Crystal record: Y2Fe5Ni5 (Amm2)

The starting structure is that of YNi5 (P6/mmm), with half of the Ni replaced by Fe in one ordered arrangement.

We optimised the atoms and lattice with plane-wave PBE in VASP, keeping the symmetry. For comparison we relaxed it with the machine-learned potential MACE-MPA-0.

Computing times, on virtual CPUs of a shared server
Method | k-points | One run
PBE (VASP) | 4×8×8 | 4.1 min on 16 CPUs
MACE-MPA-0 | n/a | under 1 s on 1 CPU
One run is the wall time to compute the 12-atom cell from scratch, at fixed geometry with those k-points, plus any analysis of its bands, orbitals and charges, which differs between methods.

The density of states is a broadened average over interpolated bands, and can be 20% or more from the value at the Fermi level itself. The spins were started parallel, and another order may lie lower.

The crystal is orthorhombic, Amm2 (No. 38), with a = 8.030 Å, b = 4.853 Å, c = 8.734 Å. Its sites are Fe 8f (0.250, 0.249, 0.248), 2a (0, 0, 0.330); Ni 2a (0, 0, 0.676), 4c (0.249, 0, 0.500), 2b (1/2, 0, 0.326), 2b (1/2, 0, 0.676); Y 2a (0, 0, 0.003), 2b (1/2, 0, 0.999).

Property | PBE | MACE-MPA-0
Formation energy (eV/atom) | −0.189 | −0.167
Spin moment per atom (μB) | 1.13 | n/a
Volume per atom (Å³) | 14.18 | 14.35
Bulk modulus (GPa) | n/a | 121
Density of states within 0.4 eV of E_F (states/eV per atom) | 0.99 | n/a

It has no band gap in PBE, and the states at the Fermi level are mainly Fe d and Ni d.

At 0 K, MACE-MPA-0 finds no imaginary vibration in a supercell of 48 atoms.